Crystal record: Li2TlCl5 (I4mm)

Li2TlCl5 was built from Cs2TlCl5 (I4mm) by replacing Cs by Li.

Structure relaxed by HSE06 in the program VASP. Relaxed separately: r2SCAN (VASP) and the machine-learned potential PET-OMAD-S.

Computing times, on virtual CPUs of a shared Intel Xeon server
Method | k-points | One run
HSE06 (VASP) | 3×3×3 | 5 min on 4 CPUs
r2SCAN (VASP) | 5×5×5 | 4 min on 2 CPUs
r2SCAN+D3(BJ) (VASP) | 5×5×5 | 9 min on 1 CPU
B3PW91 (VASP) | 3×3×3 | 1.8 min on 8 CPUs
PET-OMAD-S | n/a | under 1 s on 1 CPU
One run is the wall time to compute the 8-atom cell from scratch, at fixed geometry with those k-points, plus any analysis of its bands, orbitals and charges, which differs between methods. Semilocal runs correct the energies, forces and stresses of HSE06 (VASP) for a coarse k-mesh, and a single run's time leaves them out.

An atom moved by 2.0 Å as the cell relaxed, so its bonds may not be those that it was built with. The cell's proportions changed by 38% as it relaxed. A machine-learned potential finds that this structure, once disturbed, distorts and gains at least 40 meV per atom. Spin-orbit coupling is left out of the properties listed below, though the crystal holds Tl. Optical values are for the mean permittivity over polarisations, from direct transitions, broadened by 0.1 eV or more, and lack excitons, local fields and phonons. They have a k-mesh of their own (8×8×8), which can leave them a few per cent off. For HSE06 they come from its own bands, often on a coarser mesh. The onset of absorption is not the band gap. In tests on known crystals, it was typically 23% too low in PBEsol and 8% too low in r2SCAN, but 9% too high with the hybrid HSE06. The HSE06 k-mesh is coarse, which can put its gap about 0.05 eV off.

data_Li2TlCl5
_symmetry_space_group_name_H-M 'I4mm'
_symmetry_Int_Tables_number 107
_cell_length_a 6.971
_cell_length_b 6.971
_cell_length_c 12.947
_cell_angle_alpha 90
_cell_angle_beta 90
_cell_angle_gamma 90
loop_
_atom_site_label
_atom_site_fract_x
_atom_site_fract_y
_atom_site_fract_z
Cl1 0 0 0.9376
Cl2 0.2539 0.2539 0.1889
Li1 0 0.5 0.1707
Tl1 0 0 0.7528

At 0 K, PBEsol in the program GPAW finds it unstable, with imaginary vibration at the zone centre (down to 33i cm⁻¹).

Property | Method and value
Band gap (eV) | HSE06 gives 3.39, r2SCAN gives 2.42
Formation energy (eV/atom) | HSE06 gives −1.256, r2SCAN gives −1.354, PET-OMAD-S gives −1.201
Volume per atom (Å³) | HSE06 gives 39.33, r2SCAN gives 36.94, PET-OMAD-S gives 37.40
Onset of strong absorption (10 per μm), in eV | HSE06 gives 4.35, r2SCAN gives 3.33

In HSE06 the gap is direct; the valence edge is mainly Cl p; the conduction edge is mainly Tl s and Cl p. Local-orbital LDA in the program SIESTA has no result, as it relaxes the crystal to another structure. TM in the program VASP has no result, as its relaxation didn't settle in 14 steps.